Pb4SSeTe2 (I4/mmm)

Pb4SSeTe2 was modelled from Ge4SSeTe2 (P4/mmm; itself made from GeSe by substitution) by replacing Ge by Pb, then rearranging the S and Te atoms into a pattern of space group I4/mmm.

Method
Structure relaxed by HSE06 in the program VASP. Relaxed separately: r2SCAN (VASP) and the machine-learned potential PET-OMAD-S.

Computing times, on virtual CPUs of a shared Intel Xeon server
Method | k-points | One run
HSE06 (VASP) | 2×2×2 | 4.3 min on 12 CPUs
r2SCAN (VASP) | 4×4×4 | 3.9 min on 4 CPUs
LAK (VASP) | 4×4×4 | 8.2 min on 1 CPU
B1WC (VASP) | 2×2×2 | 2.1 min on 16 CPUs
PET-OMAD-S | n/a | under 1 s on 1 CPU
One run is the wall time to compute the 16-atom cell from scratch, at fixed geometry with those k-points, plus any analysis of its bands, orbitals and charges, which differs between methods. Semilocal runs correct the energies, forces and stresses of HSE06 (VASP) for a coarse k-mesh, and a single run's time leaves them out.

A machine-learned potential finds that this structure, once disturbed, distorts and gains at least 11 meV per atom. Spin-orbit coupling is left out of the properties listed below, though the crystal holds Pb and Te. The formation energy's elemental references include the S8 molecule. The HSE06 k-mesh is coarse, which can put its gap about 0.1 eV off.

Structure
data_Pb4SSeTe2
_symmetry_space_group_name_H-M 'I4/mmm'
_symmetry_Int_Tables_number 139
_cell_length_a 6.334
_cell_length_b 6.334
_cell_length_c 25.08
_cell_angle_alpha 90
_cell_angle_beta 90
_cell_angle_gamma 90
loop_
_atom_site_label
_atom_site_fract_x
_atom_site_fract_y
_atom_site_fract_z
Te1 0 0.5 0
Pb1 0 0 0
Pb2 0 0 0.5
Pb3 0 0.5 0.1287
Pb4 0 0 0.2607
Se1 0 0.5 0.25
S1 0 0 0.3758
Te2 0 0 0.1288

Properties
Property | HSE06 | r2SCAN | PET-OMAD-S
Band gap (eV) | 0.70 | 0.54 | n/a
Formation energy (eV/atom) | −0.477 | −0.546 | −0.417
Volume per atom (Å³) | 31.44 | 31.66 | 30.43
Harmonic-mean electron mass (m_e) | n/a | 0.193 | n/a

In HSE06 the gap is direct in this ordered cell; the valence edge is mainly Te p and Pb s; the conduction edge is mainly Pb p and S s. HLE16 in the program VASP disagrees on the band gap, giving 1.29 eV. PBEsol in the program VASP disagrees on the band gap, giving 0.10 eV.

Stability
At 0 K, PET-OMAD-S finds it unstable, with imaginary vibration at the zone centre (down to 66i cm⁻¹). In HSE06 another ordering, of space group P4mm, lies 7 meV/atom lower.